Triclinic PSnF7 from first principles

PSnF7 was built from SbPbF7 (P-1) by replacing Sb by P, then replacing Pb by Sn.

We optimised the atoms and lattice with plane-wave r2SCAN+rVV10 in our DFT code, keeping the symmetry. We then ran G0W0@PBEsol (VASP) on the result. For comparison we relaxed it with rVV10 (our DFT code).

Computing times, on virtual CPUs of a shared AMD EPYC server
Method | k-points | One run
r2SCAN+rVV10 (our DFT code) | 5×3×3 | 63 s on 1 CPU
rVV10 (our DFT code) | 5×3×3 | 42 s on 1 CPU
r2SCAN+rVV10+SOC (our DFT code) | 5×3×3 | 72 s on 2 CPUs
HSE06 (our DFT code) | 3×2×2 | 46 s on 1 CPU
B3LYP (our DFT code) | 3×2×2 | 51 s on 1 CPU
G0W0@PBEsol (VASP) | 4×2×2 | not given
evGW0@PBEsol (VASP) | 2×2×2 | not given
One run is the wall time to compute the 18-atom cell from scratch, at fixed geometry with those k-points, plus any analysis of its bands, orbitals and charges, which differs between methods.

The G0W0@PBEsol gap is rough, as its basis and k-mesh aren't fully converged. The formation energy's elemental references include orthorhombic P.

{"space_group": "P-1 (No. 2)", "abc_angstrom": [4.591, 6.995, 7.229], "angles": [105.17, 101.49, 91.37], "sites": [["F", "2i", 0.084, 0.0703, 0.8276], ["F", "2i", 0.1545, 0.1896, 0.5701], ["F", "2i", 0.2213, 0.3983, 0.8801], ["F", "2i", 0.2906, 0.5799, 0.5771], ["F", "2i", 0.3766, 0.6853, 0.2588], ["F", "2i", 0.4466, 0.8005, 0.0012], ["F", "2i", 0.5181, 0.0133, 0.3114], ["P", "2i", 0.3526, 0.1912, 0.7868], ["Sn", "2i", 0.2196, 0.3469, 0.3026]]}

At 0 K, rVV10 finds it unstable, with imaginary vibration at the zone centre (down to 38i cm⁻¹).

Property | r2SCAN+rVV10 | G0W0@PBEsol | rVV10
Band gap (eV) | 5.45 | 7.76 | 4.74
Formation energy (eV/atom) | −2.738 | n/a | −2.561
Volume per atom (Å³) | 12.16 | n/a | 12.60
Bulk modulus (GPa) | 27 | n/a | 28

In r2SCAN+rVV10 the gap is nearly direct; the valence edge is mainly Sn s and F p. The self-consistent evGW0@PBEsol in the program VASP gives a band gap of 8.20 eV.